Relaxed structures: Li2NbBiO6

In Li2NbBiO6, one Bi atom in 4 was replaced by Mo or W. All runs used one cell of 40 atoms, in which the atoms and the lattice relaxed.

Mo substituting for Bi in Li2NbBiO6 (R3), 1 in 4, relaxed in PBEsol (VASP):
{"group": "R3", "cell": {"a": 10.645, "c": 14.298}, "sites": [["Bi", "9b", 0.0015, 0.5074, 0.8597], ["Li", "3a", 0, 0, 0.3498], ["Li", "3a", 0, 0, 0.641], ["Li", "9b", 0.015, 0.5095, 0.3586], ["Li", "9b", 0.1555, 0.3388, 0.9783], ["Mo", "3a", 0, 0, 0.853], ["Nb", "3a", 0, 0, 0.1424], ["Nb", "9b", 0.1592, 0.3358, 0.477], ["O", "9b", 0.0022, 0.3592, 0.2476], ["O", "9b", 0.0055, 0.686, 0.4235], ["O", "9b", 0.0297, 0.1745, 0.0858], ["O", "9b", 0.0323, 0.8337, 0.5809], ["O", "9b", 0.1456, 0.4744, 0.0839], ["O", "9b", 0.1466, 0.138, 0.2461], ["O", "9b", 0.1525, 0.0134, 0.7559], ["O", "9b", 0.1604, 0.1438, 0.9072]]}
